Computed properties of TaNb2VO8 (C222)

This crystal was modelled from Nb3VO8 (C222; itself made from NbO2 by substitution) by replacing 33.3% of the Nb by Ta in an ordered pattern.

Method
Structure relaxed by PBEsol in the program VASP. Also run on that structure: LAK (VASP). Relaxed separately: the machine-learned potential SevenNet-0.

Computing times, on virtual CPUs of a shared server
Method | k-points | One run
PBEsol (VASP) | 7×7×6 | 3.7 min on 12 CPUs
LAK (VASP) | 7×7×6 | 6.8 min on 16 CPUs
SevenNet-0 | n/a | under 1 s on 1 CPU
One run is the wall time to compute the 12-atom cell from scratch, at fixed geometry with those k-points, plus any analysis of its bands, orbitals and charges, which differs between methods.

The density of states is a broadened average over interpolated bands, and can be 20% or more from the value at the Fermi level itself. PBEsol often misses the gap of magnetic compounds like this one. The spins were started parallel, and another order may lie lower.

Structure
{"space_group": "C222 (No. 21)", "abc_angstrom": [5.646, 9.036, 5.658], "angles": [90, 90, 90], "sites": [["O", "8l", 0.2477, 0.0248, 0.2452], ["O", "4g", 0, 0.2224, 0], ["O", "4h", 0, 0.2683, 0.5], ["V", "2c", 0, 0.5, 0.5], ["Ta", "2a", 0, 0, 0], ["Nb", "4k", 0.25, 0.25, 0.2662]]}

Properties
Property | Method and value
Formation energy (eV/atom) | PBEsol gives −2.615
Spin moment per atom (μB) | PBEsol gives 0.18, LAK gives 0.20
Volume per atom (Å³) | PBEsol gives 12.03, SevenNet-0 gives 13.41
Bulk modulus (GPa) | SevenNet-0 gives 131
Density of states within 0.4 eV of E_F (states/eV per atom) | PBEsol gives 0.38, LAK gives 0.27

It has no band gap in PBEsol, and the states at the Fermi level are mainly Nb d and V d.

Stability
At 0 K, SevenNet-0 finds no imaginary vibration at the zone centre.